Computed properties of SrCaLa2CoTe2O12 (R3)

This crystal was modelled from Ba2La2CoTe2O12 (R-3) by replacing 50% of the Ba by Sr in an ordered pattern, then replacing Ba by Ca.

The geometry is from HSE06 (our DFT code, 420 eV cutoff) under symmetry constraints. Values from r2SCAN (our DFT code) follow a separate relaxation.

Computing times, on virtual CPUs of a shared AMD EPYC server
Method | k-points | One run
HSE06 (our DFT code) | 4×4×4 | 2 min on 6 CPUs
r2SCAN (our DFT code) | 4×4×4 | 2.5 min on 1 CPU
r2SCAN+rVV10 (our DFT code) | 4×4×4 | 86 s on 1 CPU
r2SCAN50 (VASP) | 2×2×2 | not given
PBEsol+DMFT (w2dynamics) | 8×8×8 | not given
One run is the wall time to compute the 19-atom cell from scratch, at fixed geometry with those k-points, plus any analysis of its bands, orbitals and charges, which differs between methods. DMFT's k-points and times are for primitive cells, which can have fewer atoms, and one run covers its bands and all the iterations of its loop.

Spin-orbit coupling is left out of the properties listed below, though the crystal holds Te. The spins were started parallel, and another order may lie lower.

The crystal is trigonal (R3). Its primitive cell in extended XYZ format, in Å:
19
Lattice="-2.8136 4.8733 0 2.8136 4.8733 0 -2.8136 -1.6244 -8.9342" pbc="T T T"
O -3.331 3.212 -5.762
O 0.358 4.884 -3.202
O -1.18 1.279 -5.762
O -1.577 6.995 -3.202
O -1.116 5.256 -5.762
O -1.595 2.741 -3.202
O -2.387 0.17 -7.903
O -0.378 7.986 -1.073
O -4.287 1.982 -7.903
O 1.478 6.081 -1.073
O -1.768 2.721 -7.903
O -1.1 5.426 -1.073
Co 0 3.249 -8.899
Te 0 6.498 -2.277
Te -2.814 1.624 -6.661
Sr -2.814 4.873 -3.789
Ca 0 3.249 -4.982
La -2.814 4.873 -7.736
La 0 3.249 -1.179

Property | Method and value
Band gap (eV) | HSE06 gives 3.95, r2SCAN gives 1.64
Formation energy (eV/atom) | HSE06 gives −2.305, r2SCAN gives −2.411
Spin moment per atom (μB) | HSE06 gives 0.16, r2SCAN gives 0.16
Volume per atom (Å³) | HSE06 gives 12.90, r2SCAN gives 12.87

r2SCAN50 typically makes a semiconductor's gap 2.2 eV too wide. The hybrid r2SCAN50 in the program VASP disagrees on the band gap, giving 8.01 eV. PBEsol in our DFT code disagrees on the band gap, giving 0.27 eV. Dynamical mean-field theory (PBEsol+DMFT in w2dynamics; U = 8.1 eV and J = 0.88 eV on Co d; a static U of 8 eV on O p and 2 eV on Te p; no 4f states) describes the paramagnet at 600 K. Such results depend on U and J, and a gap is typically 0.6 eV off. The paramagnet is an insulator, whose states are 90% Co d just below the gap and 3% just above. It has a gap of about 3.0 eV and unscreened d moments of up to 2.9 μB.

At 0 K, the machine-learned potential MACE-MPA-0 finds no imaginary vibration in a supercell of 76 atoms.